Relaxed structures: BaCo2As2O8

In BaCo2As2O8, a fraction x of the As atoms was replaced by P. Every composition used one cell of 13 atoms with 2 of these sites, and the atoms and the lattice relaxed.

BaCo2P2O8 (R-3), spin-polarized, relaxed in PBE (VASP):
{"group": "R-3", "cell": {"a": 4.82, "c": 24.18}, "sites": [["Ba", "3b", 0, 0, 0.5], ["Co", "6c", 0, 0, 0.3318], ["O", "6c", 0, 0, 0.1367], ["O", "18f", 0.0076, 0.6962, 0.0523], ["P", "6c", 0, 0, 0.0733]]}
